GaAlAsBi (Pmn21)

This crystal was built from GaAlNSb (Pmn21; itself made from GaN by substitution) by replacing Sb by Bi, then replacing N by As.

r2SCAN+rVV10: meta-GGA DFT (VASP), gave the structure
rev-vdW-DF2: plane-wave DFT (VASP), relaxed for itself

Computing times, on virtual CPUs of a shared Intel Xeon server
Method | k-points | One run
r2SCAN+rVV10 (VASP) | 11×4×6 | 3 min on 6 CPUs
rev-vdW-DF2 (VASP) | 11×4×6 | 2.4 min on 4 CPUs
SCAN (VASP) | 11×4×6 | 17 min on 2 CPUs
HSE06 (VASP) | 10×4×6 | 45 min on 16 CPUs
One run is the wall time to compute the 8-atom cell from scratch, at fixed geometry with those k-points, plus any analysis of its bands, orbitals and charges, which differs between methods. HSE06 (VASP) takes its exact exchange from every second k-point along each axis.

An atom moved by 1.1 Å as the cell relaxed, so its bonds may not be those that it was built with. The cell's proportions changed by 66% as it relaxed. The density of states is a broadened average over interpolated bands, and can be 20% or more from the value at the Fermi level itself.

The crystal is orthorhombic (Pmn21). Its primitive cell in POSCAR format:
GaAlAsBi
1.0
0 4.2158 0
0 0 7.3494
6.9364 0 0
As Al Ga Bi
2 2 2 2
Direct
0.5 0.57 0.1193
0 0.43 0.6193
0.5 0.8899 0.0192
0 0.1101 0.5192
0.5 0.5682 0.4809
0 0.4318 0.9809
0.5 0.9099 0.6306
0 0.0901 0.1306

Formation energy (eV/atom): r2SCAN+rVV10 gives −0.155, rev-vdW-DF2 gives −0.093
Volume per atom (Å³): r2SCAN+rVV10 gives 26.86, rev-vdW-DF2 gives 27.71
Density of states at E_F (states/eV per atom): r2SCAN+rVV10 gives 0.02, rev-vdW-DF2 gives 0.04

It has no band gap in r2SCAN+rVV10.